Orthorhombic Cs3V2CrF12 from first principles

Cs3V2CrF12 was modelled from CsVF4 (P-62m; itself made from CsCrF4 by substitution) by replacing 33.3% of the V by Cr in an ordered pattern.

PBEsol: plane-wave DFT, gave the structure
PET-OMat-S: machine-learned potential, relaxed for itself
r2SCAN: meta-GGA DFT, at the PBEsol geometry

Computing times, on virtual CPUs of a shared Intel Xeon (Granite Rapids) server
Method | k-points | One run
PBEsol | 4×4×8 | 2.2 min on 8 CPUs
r2SCAN | 4×4×8 | 7.9 min on 4 CPUs
HSE03 | 2×2×4 | 7.7 min on 4 CPUs
PET-OMat-S | n/a | under 1 s on 1 CPU
One run is the wall time to compute the 18-atom cell from scratch, at fixed geometry with those k-points, plus any analysis of its bands, orbitals and charges, which differs between methods.

Bulk Cs3V2CrF12 was computed with parallel spins. At its relaxed geometry under PBEsol, the lower of two antiparallel starts ends within 15 meV per magnetic atom, so the true order is left open.

data_Cs3V2CrF12
_symmetry_space_group_name_H-M 'Amm2'
_symmetry_Int_Tables_number 38
_cell_length_a 3.897
_cell_length_b 16.602
_cell_length_c 9.569
_cell_angle_alpha 90
_cell_angle_beta 90
_cell_angle_gamma 90
loop_
_atom_site_label
_atom_site_fract_x
_atom_site_fract_y
_atom_site_fract_z
F1 0 0.4195 0.1393
F2 0 0.2217 0.0589
F3 0 0.1398 0.3042
F4 0 0.4145 0.4144
F5 0 0 0.1588
F6 0.5 0.1126 0.1129
F7 0.5 0 0.779
Cr1 0 0 0.7745
V1 0 0.114 0.1146
Cs1 0.5 0 0.4329
Cs2 0.5 0.2891 0.283

Property | Method and value
Band gap (eV) | PBEsol gives 0.00, r2SCAN gives 0.34
Formation energy (eV/atom) | PBEsol gives −2.851
Spin moment per atom (μB) | PBEsol gives 0.39, r2SCAN gives 0.39
Volume per atom (Å³) | PBEsol gives 17.20, PET-OMat-S gives 18.78
Bulk modulus (GPa) | PET-OMat-S gives 28

It has no band gap in PBEsol, and the states at the Fermi level are mainly V d.

At 0 K, PET-OMat-S finds it unstable, with imaginary vibration in a supercell of 72 atoms (down to 36i cm⁻¹).